Relaxed structures: MoCo3

In MoCo3, every Co atom was replaced by Ni, Ru or Pt. Each began in the structure of MoCo3, and the atoms and the lattice relaxed within its symmetry.

MoNi3 (P63/mmc), relaxed in HSEsol:
{"group": "P6_3/mmc", "cell": {"a": 4.957, "c": 4.201}, "sites": [["Mo", "2c", "1/3", "2/3", 0.25], ["Ni", "6h", 0.1671, 0.3342, 0.75]]}

MoRu3 (P63/mmc), held on the lattice of MoCo3, relaxed in r2SCAN:
{"group": "P6_3/mmc", "cell": {"a": 5.047, "c": 4.113}, "sites": [["Mo", "2c", "1/3", "2/3", 0.25], ["Ru", "6h", 0.1664, 0.3327, 0.75]]}

MoRu3 (P63/mmc), held on the lattice of MoCo3, relaxed in PBEsol:
{"group": "P6_3/mmc", "cell": {"a": 5.039, "c": 4.03}, "sites": [["Mo", "2c", "1/3", "2/3", 0.25], ["Ru", "6h", 0.1665, 0.3329, 0.75]]}

MoRu3 (P63/mmc), held on the lattice of MoCo3, relaxed in r2SCAN+rVV10:
{"group": "P6_3/mmc", "cell": {"a": 5.033, "c": 4.097}, "sites": [["Mo", "2c", "1/3", "2/3", 0.25], ["Ru", "6h", 0.1664, 0.3327, 0.75]]}
